Computed properties of Cu2ZnSiS3Se (Ama2)

Cu2ZnSiS3Se was derived from Cu2ZnSiS3Te (Cm) by rearranging the S and Te atoms into a pattern of space group Cc, then replacing Te by Se.

How was it computed?
GPAW relaxed the cell in PBEsol, with GPAW's PBE PAW data sets, plane waves to 550 eV, Gaussian smearing of 0.02 eV. That geometry also served for the hybrid HSE06 (VASP). A copy was also relaxed with the machine-learned potential SevenNet-0.

Computing times, on virtual CPUs of a shared Intel Xeon server
Method | k-points | One run
PBEsol (GPAW) | 4×4×4 | 11 min on 4 CPUs
r2SCAN (VASP) | 4×4×4 | not given
HSE06 (VASP) | 2×2×2 | not given
TPSSh (VASP) | 2×2×2 | not given
SevenNet-0 | n/a | under 1 s on 1 CPU
One run is the wall time to compute the 16-atom cell from scratch, at fixed geometry with those k-points, plus any analysis of its bands, orbitals and charges, which differs between methods.

The formation energy's elemental references include the S8 molecule.

What does the calculation predict?
Property | Method and value
Band gap (eV) | PBEsol gives 0.83, HSE06 gives 2.11
Formation energy (eV/atom) | PBEsol gives −0.531, SevenNet-0 gives −0.508
Volume per atom (Å³) | PBEsol gives 18.42, SevenNet-0 gives 19.15
Bulk modulus (GPa) | SevenNet-0 gives 70
Harmonic-mean electron mass (m_e) | PBEsol gives 0.172
Harmonic-mean hole mass (m_e) | PBEsol gives 0.41

In PBEsol the gap is direct in this ordered cell; the valence edge is mainly Cu d and Se p.

What is known of its stability?
At 0 K, SevenNet-0 finds no imaginary vibration in a supercell of 64 atoms.

Where are the atoms?
{"space_group": "Ama2 (No. 40)", "abc_angstrom": [7.434, 7.498, 10.578], "angles": [90, 90, 90], "sites": [["Si", "4b", 0.25, 0.2481, 0.4919], ["S", "8c", 0.5156, 0.2455, 0.1141], ["S", "4b", 0.25, 0.0166, 0.3683], ["Se", "4b", 0.25, 0.4912, 0.3617], ["Cu", "4a", 0, 0, 0.7228], ["Cu", "4a", 0, 0, 0.2424], ["Zn", "4b", 0.75, 0.2415, 0.4932]]}